Tetragonal Hg5SSe4 from first principles

Hg5SSe4 was derived from Zn5SSe4 (I-4m2; itself made from ZnSe by substitution) by replacing Zn by Hg.

PBEsol: plane-wave DFT (VASP), gave the structure
PET-OMAD-S: machine-learned potential, relaxed for itself

Computing times, on virtual CPUs of a shared server
Method | k-points | One run
PBEsol (VASP) | 6×6×6 | 3 min on 1 CPU
PET-OMAD-S | n/a | under 1 s on 1 CPU
One run is the wall time to compute the 10-atom cell from scratch, at fixed geometry with those k-points, plus any analysis of its bands, orbitals and charges, which differs between methods.

The formation energy's elemental references include the S8 molecule.

Property | PBEsol | PET-OMAD-S
Formation energy (eV/atom) | −0.191 | −0.195
Volume per atom (Å³) | 28.29 | 28.10
Bulk modulus (GPa) | n/a | 51

It has no band gap in PBEsol.

At 0 K, PET-OMAD-S finds no imaginary vibration in a supercell of 40 atoms.

The crystal is tetragonal (I-4m2). Its primitive cell in POSCAR format:
Hg5SSe4
1.0
0 -4.3163 0
-4.3163 0 0
2.1582 -2.1582 -15.1866
S Hg Se
1 5 4
Direct
0.25 0.25 0.5
0.7959 0.2041 0.4081
0.3979 0.6021 0.2042
0 0 0
0.6021 0.3979 0.7958
0.2041 0.7959 0.5919
0.8469 0.6531 0.3061
0.449 0.051 0.1021
0.051 0.449 0.8979
0.6531 0.8469 0.6939